Computed properties of K8Te3Se (Pm-3m)

This crystal was modelled from Li2S (Fm-3m) by replacing 25% of the S by Se in an ordered pattern, then replacing Li by K, then replacing S by Te.

VASP relaxed the cell in PBE, with PBE PAW potentials (K_sv, Se, Te), a 520 eV cutoff, Gaussian smearing of 0.02 eV. That geometry also served for the hybrid HSE06@PBE (GPAW) and r2SCAN (GPAW). A copy was also relaxed with the machine-learned potential MACE-MPA-0+D3(BJ).

Computing times, on virtual CPUs of a shared server
Method | k-points | One run
PBE (VASP) | 3×3×3 | not given
r2SCAN (GPAW) | 3×3×3 | 5.6 min on 4 CPUs
HSE06@PBE (GPAW) | 2×2×2 | 92 s on 4 CPUs
MACE-MPA-0+D3(BJ) | n/a | under 1 s on 1 CPU
One run is the wall time to compute the 12-atom cell from scratch, at fixed geometry with those k-points, plus any analysis of its bands, orbitals and charges, which differs between methods.

Spin-orbit coupling is left out of the properties listed below, though the crystal holds Te.

Property | Method and value
Band gap (eV) | PBE gives 2.04, HSE06@PBE gives 2.71, r2SCAN gives 2.44
Formation energy (eV/atom) | PBE gives −1.044, MACE-MPA-0+D3(BJ) gives −1.052
Volume per atom (Å³) | PBE gives 44.56, MACE-MPA-0+D3(BJ) gives 41.61
Mean static permittivity | PBE gives 6.4
Bulk modulus (GPa) | PBE gives 14, MACE-MPA-0+D3(BJ) gives 13
Harmonic-mean electron mass (m_e) | PBE gives 0.309
Long-wavelength refractive index | PBE gives 1.86
Shear modulus (GPa) | PBE gives 7, MACE-MPA-0+D3(BJ) gives 6
Debye temperature from elasticity (K) | PBE gives 161, MACE-MPA-0+D3(BJ) gives 150

In PBE the gap is nearly direct; the valence edge is mainly Te p.

At 0 K, PBE finds no imaginary vibration at the zone centre.

{"space_group": "Pm-3m (No. 221)", "abc_angstrom": [8.117, 8.117, 8.117], "angles": [90, 90, 90], "sites": [["K", "8g", 0.2442, 0.2442, 0.2442], ["Se", "1a", 0, 0, 0], ["Te", "3c", 0, 0.5, 0.5]]}